Tl2PbGe2Te4 (C2/m)

This crystal was built from Cs2PbSn2Te4 (C2/m) by replacing Sn by Ge, then replacing Cs by Tl.

How was it computed?
The geometry is from r2SCAN (VASP, 500 eV cutoff) under symmetry constraints. Single-point runs followed with the hybrid HSE06 (VASP). Values from PBEsol (VASP) and the machine-learned potential SevenNet-0 follow a separate relaxation.

Computing times, on virtual CPUs of a shared AMD EPYC server
Method | k-points | One run
r2SCAN (VASP) | 7×3×7 | not given
r2SCAN (GPAW) | 7×3×7 | 11 min on 8 CPUs
PBEsol (VASP) | 7×3×7 | not given
HSE06 (VASP) | 4×2×4 | not given
SevenNet-0 | n/a | under 1 s on 1 CPU
One run is the wall time to compute the 9-atom cell from scratch, at fixed geometry with those k-points, plus any analysis of its bands, orbitals and charges, which differs between methods.

Spin-orbit coupling is left out of the properties listed below, though the crystal holds Pb, Te and Tl.

What does the calculation predict?
Band gap (eV): r2SCAN gives 0.49, HSE06 gives 0.67, PBEsol gives 0.07
Formation energy (eV/atom): r2SCAN gives −0.234, PBEsol gives −0.168, SevenNet-0 gives −0.241
Volume per atom (Å³): r2SCAN gives 32.48, PBEsol gives 30.42, SevenNet-0 gives 33.10
Bulk modulus (GPa): SevenNet-0 gives 15
Harmonic-mean hole mass (m_e): r2SCAN gives 0.34

In r2SCAN the gap is indirect; the valence edge is mainly Te p.

What is known of its stability?
At 0 K, SevenNet-0 finds no imaginary vibration in a supercell of 36 atoms.

Where are the atoms?
The crystal is monoclinic, C2/m (No. 12), with a = 17.685 Å, b = 4.223 Å, c = 8.953 Å, β = 119.0°. Its sites are Ge 4i (0.7106, 0, 0.057); Te 4i (0.2030, 0, 0.263), 4i (0.4508, 0, 0.214); Tl 4i (0.1129, 0, 0.541); Pb 2a (0, 0, 0).